Relaxed structures: InGaSSe2

In InGaSSe2, every S atom was replaced by O or Po. Each began in the structure of InGaSSe2, and the atoms and the lattice relaxed within its symmetry.

InGaSSe2 (Cc), relaxed in PBEsol (our DFT code):
{"group": "Cc", "cell": {"a": 10.25, "b": 10.066, "c": 7.468, "beta": 128.91}, "sites": [["Ga", "4a", 0.2437, 0.0151, 0.5007], ["In", "4a", 0.0077, 0.2549, 0.5011], ["S", "4a", 0.4748, 0.1064, 0.2335], ["Se", "4a", 0.0476, 0.0048, 0.0856], ["Se", "4a", 0.2887, 0.2571, 0.5542]]}

InGaOSe2 (Cc), relaxed in r2SCAN (our DFT code) (doubtful: it relaxed to a cell whose proportions differ from the given one's by over 8%):
{"group": "Cc", "cell": {"a": 10.944, "b": 7.376, "c": 7.571, "beta": 125.98}, "sites": [["Ga", "4a", 0.2587, 0.0485, 0.4976], ["In", "4a", 0.4987, 0.2422, 0.0128], ["O", "4a", 0.437, 0.0638, 0.1456], ["Se", "4a", 0.0989, 0.0814, 0.1039], ["Se", "4a", 0.2694, 0.3576, 0.6152]]}

InGaPoSe2 (Cc), relaxed in r2SCAN (our DFT code):
{"group": "Cc", "cell": {"a": 10.884, "b": 10.838, "c": 7.526, "beta": 132.78}, "sites": [["Ga", "4a", 0.2313, 0.0202, 0.49], ["In", "4a", 0.0111, 0.247, 0.4959], ["Po", "4a", 0.0146, 0.3912, 0.811], ["Se", "4a", 0.0366, 0.0017, 0.5535], ["Se", "4a", 0.269, 0.2467, 0.5248]]}

InGaPoSe2 (Cc), relaxed in LDA (CP2K):
{"group": "Cc", "cell": {"a": 10.633, "b": 10.62, "c": 7.323, "beta": 132.9}, "sites": [["Ga", "4a", 0.2307, 0.0208, 0.4894], ["In", "4a", 0.0129, 0.2503, 0.4983], ["Po", "4a", 0.0215, 0.394, 0.8271], ["Se", "4a", 0.0286, 0.0017, 0.5442], ["Se", "4a", 0.2689, 0.2497, 0.5162]]}
